Relaxed structures: Sr2MgIr4Sb3

In Sr2MgIr4Sb3, one Ir atom in 12 (site 1 of 3) was replaced by Pd or Pt. All runs used one cell of 30 atoms, in which the atoms and the lattice relaxed.

Sr2MgIr4Sb3 (C222), relaxed in r2SCAN:
{"group": "C222", "cell": {"a": 6.194, "b": 6.201, "c": 11.156}, "sites": [["Ir", "2c", 0, 0.5, 0.5], ["Ir", "2d", 0, 0, 0.5], ["Ir", "4k", 0.25, 0.25, 0.8658], ["Mg", "2a", 0, 0, 0], ["Sb", "2b", 0, 0.5, 0], ["Sb", "4k", 0.25, 0.25, 0.6332], ["Sr", "4k", 0.25, 0.25, 0.2476]]}

Sr2MgIr4Sb3 (C222), relaxed in PBEsol:
{"group": "C222", "cell": {"a": 6.139, "b": 6.143, "c": 11.165}, "sites": [["Ir", "2c", 0, 0.5, 0.5], ["Ir", "2d", 0, 0, 0.5], ["Ir", "4k", 0.25, 0.25, 0.865], ["Mg", "2a", 0, 0, 0], ["Sb", "2b", 0, 0.5, 0], ["Sb", "4k", 0.25, 0.25, 0.6336], ["Sr", "4k", 0.25, 0.25, 0.2474]]}

Sr2MgIr4Sb3 (C222), relaxed in HSE06:
{"group": "C222", "cell": {"a": 6.16, "b": 6.167, "c": 11.153}, "sites": [["Ir", "2c", 0, 0.5, 0.5], ["Ir", "2d", 0, 0, 0.5], ["Ir", "4k", 0.25, 0.25, 0.8658], ["Mg", "2a", 0, 0, 0], ["Sb", "2b", 0, 0.5, 0], ["Sb", "4k", 0.25, 0.25, 0.6333], ["Sr", "4k", 0.25, 0.25, 0.2477]]}

Sr2MgIr4Sb3 (C222), relaxed in HSEsol:
{"group": "C222", "cell": {"a": 6.104, "b": 6.111, "c": 11.095}, "sites": [["Ir", "2c", 0, 0.5, 0.5], ["Ir", "2d", 0, 0, 0.5], ["Ir", "4k", 0.25, 0.25, 0.8654], ["Mg", "2a", 0, 0, 0], ["Sb", "2b", 0, 0.5, 0], ["Sb", "4k", 0.25, 0.25, 0.6335], ["Sr", "4k", 0.25, 0.25, 0.2476]]}

Pd substituting for Ir (site 1 of 3) in Sr2MgIr4Sb3 (C222), 1 in 12, relaxed in r2SCAN:
{"group": "C222", "cell": {"a": 6.236, "b": 18.745, "c": 11.072}, "sites": [["Ir", "2d", 0, 0, 0.5], ["Ir", "4h", 0, 0.1664, 0.5], ["Ir", "4h", 0, 0.3312, 0.5], ["Ir", "4k", 0.25, 0.25, 0.132], ["Ir", "8l", 0.2499, 0.4167, 0.8662], ["Mg", "2a", 0, 0, 0], ["Mg", "4g", 0, 0.3336, 0], ["Pd", "2c", 0, 0.5, 0.5], ["Sb", "2b", 0, 0.5, 0], ["Sb", "4g", 0, 0.1663, 0], ["Sb", "4k", 0.25, 0.25, 0.3657], ["Sb", "8l", 0.2475, 0.0846, 0.6328], ["Sr", "4k", 0.25, 0.25, 0.7529], ["Sr", "8l", 0.2497, 0.0834, 0.2478]]}

Pd substituting for Ir (site 1 of 3) in Sr2MgIr4Sb3 (C222), 1 in 12, relaxed in PBEsol:
{"group": "C222", "cell": {"a": 6.183, "b": 18.566, "c": 11.074}, "sites": [["Ir", "2d", 0, 0, 0.5], ["Ir", "4h", 0, 0.1661, 0.5], ["Ir", "4h", 0, 0.3316, 0.5], ["Ir", "4k", 0.25, 0.25, 0.1333], ["Ir", "8l", 0.25, 0.4166, 0.8657], ["Mg", "2a", 0, 0, 0], ["Mg", "4g", 0, 0.3334, 0], ["Pd", "2c", 0, 0.5, 0.5], ["Sb", "2b", 0, 0.5, 0], ["Sb", "4g", 0, 0.1665, 0], ["Sb", "4k", 0.25, 0.25, 0.3657], ["Sb", "8l", 0.2482, 0.0843, 0.6334], ["Sr", "4k", 0.25, 0.25, 0.7527], ["Sr", "8l", 0.2494, 0.0835, 0.2471]]}

Pd substituting for Ir (site 1 of 3) in Sr2MgIr4Sb3 (C222), 1 in 12, relaxed in HSE06:
{"group": "C222", "cell": {"a": 6.221, "b": 18.678, "c": 11.026}, "sites": [["Ir", "2d", 0, 0, 0.5], ["Ir", "4h", 0, 0.167, 0.5], ["Ir", "4h", 0, 0.3307, 0.5], ["Ir", "4k", 0.25, 0.25, 0.1308], ["Ir", "8l", 0.2493, 0.4171, 0.8656], ["Mg", "2a", 0, 0, 0], ["Mg", "4g", 0, 0.334, 0], ["Pd", "2c", 0, 0.5, 0.5], ["Sb", "2b", 0, 0.5, 0], ["Sb", "4g", 0, 0.1658, 0], ["Sb", "4k", 0.25, 0.25, 0.3644], ["Sb", "8l", 0.2465, 0.085, 0.6325], ["Sr", "4k", 0.25, 0.25, 0.7539], ["Sr", "8l", 0.2498, 0.0834, 0.248]]}

Pd substituting for Ir (site 1 of 3) in Sr2MgIr4Sb3 (C222), 1 in 12, relaxed in HSEsol:
{"group": "C222", "cell": {"a": 6.165, "b": 18.479, "c": 10.978}, "sites": [["Ir", "2d", 0, 0, 0.5], ["Ir", "4h", 0, 0.1668, 0.5], ["Ir", "4h", 0, 0.3313, 0.5], ["Ir", "4k", 0.25, 0.25, 0.1317], ["Ir", "8l", 0.2493, 0.417, 0.8655], ["Mg", "2a", 0, 0, 0], ["Mg", "4g", 0, 0.3338, 0], ["Pd", "2c", 0, 0.5, 0.5], ["Sb", "2b", 0, 0.5, 0], ["Sb", "4g", 0, 0.166, 0], ["Sb", "4k", 0.25, 0.25, 0.3647], ["Sb", "8l", 0.2467, 0.0848, 0.6331], ["Sr", "4k", 0.25, 0.25, 0.7537], ["Sr", "8l", 0.2497, 0.0835, 0.2472]]}

Pt substituting for Ir (site 1 of 3) in Sr2MgIr4Sb3 (C222), 1 in 12, relaxed in r2SCAN:
{"group": "C222", "cell": {"a": 6.234, "b": 18.644, "c": 11.115}, "sites": [["Ir", "2d", 0, 0, 0.5], ["Ir", "4h", 0, 0.1664, 0.5], ["Ir", "4h", 0, 0.333, 0.5], ["Ir", "4k", 0.25, 0.25, 0.1338], ["Ir", "8l", 0.2496, 0.0836, 0.8666], ["Mg", "2a", 0, 0, 0], ["Mg", "4g", 0, 0.3332, 0], ["Pt", "2c", 0, 0.5, 0.5], ["Sb", "2b", 0, 0.5, 0], ["Sb", "4g", 0, 0.1667, 0], ["Sb", "4k", 0.25, 0.25, 0.3666], ["Sb", "8l", 0.2458, 0.0843, 0.6346], ["Sr", "4k", 0.25, 0.25, 0.7527], ["Sr", "8l", 0.2486, 0.4166, 0.2473]]}

Pt substituting for Ir (site 1 of 3) in Sr2MgIr4Sb3 (C222), 1 in 12, relaxed in PBEsol:
{"group": "C222", "cell": {"a": 6.174, "b": 18.476, "c": 11.127}, "sites": [["Ir", "2d", 0, 0, 0.5], ["Ir", "4h", 0, 0.1664, 0.5], ["Ir", "4h", 0, 0.3332, 0.5], ["Ir", "4k", 0.25, 0.25, 0.1348], ["Ir", "8l", 0.2496, 0.0836, 0.8659], ["Mg", "2a", 0, 0, 0], ["Mg", "4g", 0, 0.3331, 0], ["Pt", "2c", 0, 0.5, 0.5], ["Sb", "2b", 0, 0.5, 0], ["Sb", "4g", 0, 0.1668, 0], ["Sb", "4k", 0.25, 0.25, 0.3664], ["Sb", "8l", 0.2459, 0.0843, 0.6351], ["Sr", "4k", 0.25, 0.25, 0.7529], ["Sr", "8l", 0.2487, 0.4166, 0.2469]]}

Pt substituting for Ir (site 1 of 3) in Sr2MgIr4Sb3 (C222), 1 in 12, relaxed in HSE06:
{"group": "C222", "cell": {"a": 6.211, "b": 18.56, "c": 11.085}, "sites": [["Ir", "2d", 0, 0, 0.5], ["Ir", "4h", 0, 0.1667, 0.5], ["Ir", "4h", 0, 0.3332, 0.5], ["Ir", "4k", 0.25, 0.25, 0.1338], ["Ir", "8l", 0.2498, 0.0835, 0.8666], ["Mg", "2a", 0, 0, 0], ["Mg", "4g", 0, 0.3331, 0], ["Pt", "2c", 0, 0.5, 0.5], ["Sb", "2b", 0, 0.5, 0], ["Sb", "4g", 0, 0.1667, 0], ["Sb", "4k", 0.25, 0.25, 0.3663], ["Sb", "8l", 0.2446, 0.0844, 0.635], ["Sr", "4k", 0.25, 0.25, 0.7531], ["Sr", "8l", 0.2483, 0.4165, 0.2468]]}

Pt substituting for Ir (site 1 of 3) in Sr2MgIr4Sb3 (C222), 1 in 12, relaxed in HSEsol:
{"group": "C222", "cell": {"a": 6.144, "b": 18.376, "c": 11.045}, "sites": [["Ir", "2d", 0, 0, 0.5], ["Ir", "4h", 0, 0.1666, 0.5], ["Ir", "4h", 0, 0.3336, 0.5], ["Ir", "4k", 0.25, 0.25, 0.1345], ["Ir", "8l", 0.2497, 0.0836, 0.8663], ["Mg", "2a", 0, 0, 0], ["Mg", "4g", 0, 0.333, 0], ["Pt", "2c", 0, 0.5, 0.5], ["Sb", "2b", 0, 0.5, 0], ["Sb", "4g", 0, 0.1668, 0], ["Sb", "4k", 0.25, 0.25, 0.3662], ["Sb", "8l", 0.2446, 0.0844, 0.6355], ["Sr", "4k", 0.25, 0.25, 0.7532], ["Sr", "8l", 0.2483, 0.4165, 0.2465]]}
